Relaxed structures: Ca2LaNbO6

Hydrostatic pressure was applied to Ca2LaNbO6. The atoms and the lattice relaxed at each pressure.

Ca2LaNbO6 (R3), relaxed in mBEEF (VASP):
{"group": "R3", "cell": {"a": 5.791, "c": 15.134}, "sites": [["Ca", "3a", 0, 0, 0.001], ["Ca", "3a", 0, 0, 0.4966], ["La", "3a", 0, 0, 0.2265], ["Nb", "3a", 0, 0, 0.7114], ["O", "9b", 0.0203, 0.3971, 0.4373], ["O", "9b", 0.0696, 0.6811, 0.2844]]}

Ca2LaNbO6 (R3), relaxed in optB88-vdW (CP2K):
{"group": "R3", "cell": {"a": 5.806, "c": 14.999}, "sites": [["Ca", "3a", 0, 0, 0.4951], ["Ca", "3a", 0, 0, 0.9992], ["La", "3a", 0, 0, 0.2243], ["Nb", "3a", 0, 0, 0.7107], ["O", "9b", 0.0154, 0.3924, 0.4394], ["O", "9b", 0.0662, 0.6709, 0.2844]]}

Ca2LaNbO6 (R3), at 4 GPa, relaxed in r2SCAN (our DFT code):
{"group": "R3", "cell": {"a": 5.731, "c": 14.701}, "sites": [["Ca", "3a", 0, 0, 0.0002], ["Ca", "3a", 0, 0, 0.5055], ["La", "3a", 0, 0, 0.7746], ["Nb", "3a", 0, 0, 0.2892], ["O", "9b", 0.0011, 0.7314, 0.3828], ["O", "9b", 0.0573, 0.3476, 0.8938]]}

Ca2LaNbO6 (R3), at 4 GPa, relaxed in PBEsol (our DFT code):
{"group": "R3", "cell": {"a": 5.701, "c": 14.587}, "sites": [["Ca", "3a", 0, 0, 0.0008], ["Ca", "3a", 0, 0, 0.5058], ["La", "3a", 0, 0, 0.7752], ["Nb", "3a", 0, 0, 0.2892], ["O", "9b", 0.0011, 0.7313, 0.383], ["O", "9b", 0.0572, 0.3456, 0.8931]]}

Ca2LaNbO6 (R3), at 4 GPa, relaxed in mBEEF (VASP):
{"group": "R3", "cell": {"a": 5.748, "c": 14.833}, "sites": [["Ca", "3a", 0, 0, 0.0004], ["Ca", "3a", 0, 0, 0.5056], ["La", "3a", 0, 0, 0.774], ["Nb", "3a", 0, 0, 0.2885], ["O", "9b", 0.0119, 0.7358, 0.3823], ["O", "9b", 0.0624, 0.3508, 0.8946]]}

Ca2LaNbO6 (R3), at 4 GPa, relaxed in optB88-vdW (CP2K):
{"group": "R3", "cell": {"a": 5.765, "c": 14.728}, "sites": [["Ca", "3a", 0, 0, 0.0014], ["Ca", "3a", 0, 0, 0.5063], ["La", "3a", 0, 0, 0.7746], ["Nb", "3a", 0, 0, 0.2889], ["O", "9b", 0.0008, 0.7318, 0.3828], ["O", "9b", 0.0568, 0.3465, 0.8932]]}

Ca2LaNbO6 (R3), at 8 GPa, relaxed in r2SCAN (our DFT code):
{"group": "R3", "cell": {"a": 5.699, "c": 14.443}, "sites": [["Ca", "3a", 0, 0, 0.0008], ["Ca", "3a", 0, 0, 0.5069], ["La", "3a", 0, 0, 0.7731], ["Nb", "3a", 0, 0, 0.2888], ["O", "9b", 0.0557, 0.3457, 0.8931], ["O", "9b", 0.0659, 0.6689, 0.0501]]}

Ca2LaNbO6 (R3), at 8 GPa, relaxed in PBEsol (our DFT code):
{"group": "R3", "cell": {"a": 5.67, "c": 14.317}, "sites": [["Ca", "3a", 0, 0, 0.0013], ["Ca", "3a", 0, 0, 0.5073], ["La", "3a", 0, 0, 0.7734], ["Nb", "3a", 0, 0, 0.2887], ["O", "9b", 0.0555, 0.3436, 0.8925], ["O", "9b", 0.066, 0.6692, 0.0504]]}

Ca2LaNbO6 (R3), at 8 GPa, relaxed in mBEEF (VASP):
{"group": "R3", "cell": {"a": 5.714, "c": 14.574}, "sites": [["Ca", "3a", 0, 0, 0.0016], ["Ca", "3a", 0, 0, 0.5067], ["La", "3a", 0, 0, 0.7736], ["Nb", "3a", 0, 0, 0.2882], ["O", "9b", 0.0094, 0.7352, 0.3826], ["O", "9b", 0.061, 0.3486, 0.8938]]}

Ca2LaNbO6 (R3), at 8 GPa, relaxed in optB88-vdW (CP2K):
{"group": "R3", "cell": {"a": 5.732, "c": 14.468}, "sites": [["Ca", "3a", 0, 0, 0.002], ["Ca", "3a", 0, 0, 0.5077], ["La", "3a", 0, 0, 0.7732], ["Nb", "3a", 0, 0, 0.2884], ["O", "9b", 0.0553, 0.3444, 0.8926], ["O", "9b", 0.0662, 0.6687, 0.05]]}

Ca2LaNbO6 (R3), at 16 GPa, relaxed in r2SCAN (our DFT code):
{"group": "R3", "cell": {"a": 5.651, "c": 13.937}, "sites": [["Ca", "3a", 0, 0, 0.0023], ["Ca", "3a", 0, 0, 0.5099], ["La", "3a", 0, 0, 0.7693], ["Nb", "3a", 0, 0, 0.2877], ["O", "9b", 0.0534, 0.3421, 0.8918], ["O", "9b", 0.0702, 0.6747, 0.0516]]}

Ca2LaNbO6 (R3), at 16 GPa, relaxed in PBEsol (our DFT code):
{"group": "R3", "cell": {"a": 5.623, "c": 13.793}, "sites": [["Ca", "3a", 0, 0, 0.0028], ["Ca", "3a", 0, 0, 0.5106], ["La", "3a", 0, 0, 0.7691], ["Nb", "3a", 0, 0, 0.2875], ["O", "9b", 0.0533, 0.34, 0.891], ["O", "9b", 0.0707, 0.6755, 0.052]]}

Ca2LaNbO6 (R3), at 16 GPa, relaxed in mBEEF (VASP):
{"group": "R3", "cell": {"a": 5.657, "c": 14.106}, "sites": [["Ca", "3a", 0, 0, 0.4908], ["Ca", "3a", 0, 0, 0.9974], ["La", "3a", 0, 0, 0.2286], ["Nb", "3a", 0, 0, 0.7125], ["O", "9b", 0.0117, 0.3918, 0.4409], ["O", "9b", 0.0666, 0.6702, 0.283]]}

Ca2LaNbO6 (R3), at 16 GPa, relaxed in optB88-vdW (CP2K):
{"group": "R3", "cell": {"a": 5.68, "c": 13.951}, "sites": [["Ca", "3a", 0, 0, 0.0031], ["Ca", "3a", 0, 0, 0.5106], ["La", "3a", 0, 0, 0.769], ["Nb", "3a", 0, 0, 0.2874], ["O", "9b", 0.0532, 0.3411, 0.8912], ["O", "9b", 0.0713, 0.676, 0.0518]]}
